Computed properties of RuFe2Pd (P4/mmm)

This crystal was built from RuFe2Pt (P4/mmm; itself made from CoFe by substitution) by replacing Pt by Pd.

PBEsol: plane-wave DFT (our DFT code), gave the structure
SCAN: meta-GGA DFT (VASP), at the PBEsol geometry
PBE: plane-wave DFT (VASP), relaxed for itself

Computing times, on virtual CPUs of a shared Intel Xeon (Granite Rapids) server
Method | k-points | One run
PBEsol (our DFT code) | 13×13×7 | 1.7 min on 1 CPU
PBE (VASP) | 13×13×7 | not given
SCAN (VASP) | 13×13×7 | not given
One run is the wall time to compute the 4-atom cell from scratch, at fixed geometry with those k-points, plus any analysis of its bands, orbitals and charges, which differs between methods.

The density of states is a broadened average over interpolated bands, and can be 20% or more from the value at the Fermi level itself. The Fermi velocity is from interpolated bands, which at times puts it 10 to 20% too low. Bulk RuFe2Pd was computed with parallel spins. At its relaxed geometry under PBEsol, the lower of two antiparallel starts ends about 35 meV per magnetic atom lower, so the moment, gap and stability given are not the ground state's.

Property | PBEsol | SCAN | PBE
Formation energy (eV/atom) | 0.189 | n/a | 0.145
Spin moment per atom (μB) | 1.72 | 2.03 | 1.85
Volume per atom (Å³) | 13.04 | n/a | 13.69
Density of states at E_F (states/eV per atom) | 1.57 | 1.07 | 1.53
Highest phonon at Γ (cm⁻¹) | 238 | n/a | n/a
Mean Fermi velocity (10⁵ m/s) | 2.0 | 2.5 | 2.0

It has no band gap in PBEsol, and the states at the Fermi level are mainly Fe d and Ru d. The machine-learned potential SevenNet-0 has no result, as it relaxes the crystal to another structure.

At 0 K, PBEsol finds no imaginary vibration at the zone centre. In PBEsol it is unstable against its elements.

The crystal is tetragonal (P4/mmm). Its primitive cell in POSCAR format:
RuFe2Pd
1.0
2.9719 0 0
0 2.9719 0
0 0 5.9047
Fe Ru Pd
2 1 1
Direct
0 0 0.7629
0 0 0.2371
0.5 0.5 0
0.5 0.5 0.5